Relaxed structures: FeNiCu

Films of FeNiCu with (11-20) faces were cut to different thicknesses. Each has the bulk's composition, and bare surfaces. The in-plane lattice was held at the bulk's, and all atoms relaxed.

The (11-20) surface of FeNiCu (P3m1), 3.7 Å film, spin-polarized, relaxed in PBEsol:
9
Lattice="6.1509 0 0 0 4.3 0 0 0 15.4826" pbc="T T F"
Cu 6.132 0.7 6.53
Fe 2.12 2.142 6.581
Ni 4.059 3.61 6.61
Ni 4.098 1.457 7.741
Cu 6.135 2.842 7.741
Fe 2.049 4.297 7.741
Fe 2.12 2.142 8.902
Ni 4.059 3.61 8.872
Cu 6.132 0.7 8.953

The (11-20) surface of FeNiCu (P3m1), 5.0 Å film, spin-polarized, relaxed in PBEsol:
12
Lattice="6.1509 0 0 0 4.3 0 0 0 16.724" pbc="T T F"
Cu 6.132 0.703 6.56
Fe 2.116 2.158 6.587
Ni 4.058 3.588 6.634
Fe 2.08 0.006 7.718
Ni 4.082 1.443 7.703
Cu 6.135 2.85 7.667
Fe 2.08 2.156 9.006
Ni 4.082 3.593 9.021
Cu 6.135 0.7 9.057
Fe 2.116 0.008 10.137
Ni 4.058 1.438 10.09
Cu 6.132 2.853 10.164

The (11-20) surface of FeNiCu (P3m1), 6.2 Å film, spin-polarized, relaxed in PBEsol:
15
Lattice="6.1509 0 0 0 4.3 0 0 0 17.9653" pbc="T T F"
Cu 6.124 0.699 6.529
Fe 2.118 2.15 6.552
Ni 4.06 3.597 6.639
Fe 2.071 0.004 7.693
Ni 4.078 1.45 7.718
Cu 6.145 2.846 7.684
Cu 6.137 0.704 8.983
Fe 2.106 2.155 8.983
Ni 4.077 3.6 8.983
Ni 4.078 1.45 10.247
Fe 2.071 0.004 10.272
Cu 6.145 2.846 10.281
Ni 4.06 3.597 11.326
Cu 6.124 0.699 11.437
Fe 2.118 2.15 11.413
